Relaxed structures: Ti2GaN

The amount of C in Ti2GaN was varied, by putting it in place of one N atom in cells of 32 and 16 atoms. In each cell the atoms and the lattice relaxed.

Ti2GaN (P63/mmc), relaxed in optPBE-vdW (VASP):
{"group": "P6_3/mmc", "cell": {"a": 3.024, "c": 13.324}, "sites": [["Ga", "2c", "1/3", "2/3", 0.25], ["N", "2a", 0, 0, 0], ["Ti", "4f", "1/3", "2/3", 0.5869]]}

C substituting for N in Ti2GaN (P63/mmc), 12.5% C, relaxed in r2SCAN (our DFT code):
{"group": "P-3m1", "cell": {"a": 6.013, "c": 13.26}, "sites": [["C", "1a", 0, 0, 0], ["Ga", "2d", "1/3", "2/3", 0.7493], ["Ga", "6i", 0.1673, 0.3346, 0.2501], ["N", "1b", 0, 0, 0.5], ["N", "3e", 0, 0.5, 0], ["N", "3f", 0, 0.5, 0.5], ["Ti", "2d", "1/3", "2/3", 0.0862], ["Ti", "2d", "1/3", "2/3", 0.4135], ["Ti", "6i", 0.1665, 0.3331, 0.5869], ["Ti", "6i", 0.1675, 0.3349, 0.9132]]}

C substituting for N in Ti2GaN (P63/mmc), 12.5% C, relaxed in PBEsol (our DFT code):
{"group": "P-3m1", "cell": {"a": 5.974, "c": 13.188}, "sites": [["C", "1a", 0, 0, 0], ["Ga", "2d", "1/3", "2/3", 0.7492], ["Ga", "6i", 0.1672, 0.3343, 0.2501], ["N", "1b", 0, 0, 0.5], ["N", "3e", 0, 0.5, 0], ["N", "3f", 0, 0.5, 0.5], ["Ti", "2d", "1/3", "2/3", 0.0858], ["Ti", "2d", "1/3", "2/3", 0.4139], ["Ti", "6i", 0.1666, 0.3331, 0.5864], ["Ti", "6i", 0.1676, 0.3352, 0.9133]]}

C substituting for N in Ti2GaN (P63/mmc), 12.5% C, relaxed in optPBE-vdW (VASP):
{"group": "P-3m1", "cell": {"a": 6.067, "c": 13.328}, "sites": [["C", "1a", 0, 0, 0], ["Ga", "2d", "1/3", "2/3", 0.7493], ["Ga", "6i", 0.1671, 0.3343, 0.2501], ["N", "1b", 0, 0, 0.5], ["N", "3e", 0, 0.5, 0], ["N", "3f", 0, 0.5, 0.5], ["Ti", "2d", "1/3", "2/3", 0.0861], ["Ti", "2d", "1/3", "2/3", 0.4137], ["Ti", "6i", 0.1666, 0.3331, 0.5867], ["Ti", "6i", 0.1674, 0.3348, 0.9132]]}

C substituting for N in Ti2GaN (P63/mmc), 12.5% C, relaxed in HSE06 (our DFT code):
{"group": "P-3m1", "cell": {"a": 5.981, "c": 13.26}, "sites": [["C", "1a", 0, 0, 0], ["Ga", "2d", "1/3", "2/3", 0.7494], ["Ga", "6i", 0.1672, 0.3344, 0.25], ["N", "1b", 0, 0, 0.5], ["N", "3e", 0, 0.5, 0], ["N", "3f", 0, 0.5, 0.5], ["Ti", "2d", "1/3", "2/3", 0.0853], ["Ti", "2d", "1/3", "2/3", 0.4138], ["Ti", "6i", 0.1665, 0.3331, 0.5865], ["Ti", "6i", 0.1674, 0.3348, 0.9141]]}

C substituting for N in Ti2GaN (P63/mmc), 25% C, relaxed in r2SCAN (our DFT code):
16
Lattice="3.0183 0 0 -1.5092 2.614 0 0 0 26.5107" pbc="T T T"
C 0 0 0
Ti 1.509 0.871 1.156
Ga 0 1.743 3.349
Ti 1.509 0.871 5.518
N 0 0 6.653
Ti 0 1.743 7.804
Ga 1.509 0.871 9.957
Ti 0 1.743 12.112
N 0 0 13.255
Ti 1.509 0.871 14.399
Ga 0 1.743 16.553
Ti 1.509 0.871 18.707
N 0 0 19.858
Ti 0 1.743 20.993
Ga 1.509 0.871 23.162
Ti 0 1.743 25.355

C substituting for N in Ti2GaN (P63/mmc), 25% C, relaxed in PBEsol (our DFT code):
16
Lattice="2.9987 0 0 -1.4993 2.5969 0 0 0 26.3591" pbc="T T T"
C 0 0 0
Ti 1.499 0.866 1.149
Ga 0 1.731 3.33
Ti 1.499 0.866 5.493
N 0 0 6.617
Ti 0 1.731 7.753
Ga 1.499 0.866 9.9
Ti 0 1.731 12.048
N 0 0 13.18
Ti 1.499 0.866 14.311
Ga 0 1.731 16.459
Ti 1.499 0.866 18.606
N 0 0 19.742
Ti 0 1.731 20.866
Ga 1.499 0.866 23.029
Ti 0 1.731 25.21

C substituting for N in Ti2GaN (P63/mmc), 25% C, relaxed in optPBE-vdW (VASP):
16
Lattice="3.0454 0 0 -1.5227 2.6374 0 0 0 26.643" pbc="T T T"
C 0 0 0
Ti 1.523 0.879 1.16
Ga 0 1.758 3.364
Ti 1.523 0.879 5.547
N 0 0 6.686
Ti 0 1.758 7.839
Ga 1.523 0.879 10.006
Ti 0 1.758 12.174
N 0 0 13.321
Ti 1.523 0.879 14.469
Ga 0 1.758 16.637
Ti 1.523 0.879 18.804
N 0 0 19.957
Ti 0 1.758 21.096
Ga 1.523 0.879 23.279
Ti 0 1.758 25.483

C substituting for N in Ti2GaN (P63/mmc), 25% C, relaxed in HSE06 (our DFT code):
16
Lattice="2.9981 0 0 -1.4991 2.5965 0 0 0 26.584" pbc="T T T"
C 0 0 0
Ti 1.499 0.865 1.148
Ga 0 1.731 3.357
Ti 1.499 0.865 5.538
N 0 0 6.671
Ti 0 1.731 7.82
Ga 1.499 0.865 9.987
Ti 0 1.731 12.155
N 0 0 13.292
Ti 1.499 0.865 14.429
Ga 0 1.731 16.597
Ti 1.499 0.865 18.764
N 0 0 19.913
Ti 0 1.731 21.046
Ga 1.499 0.865 23.227
Ti 0 1.731 25.436
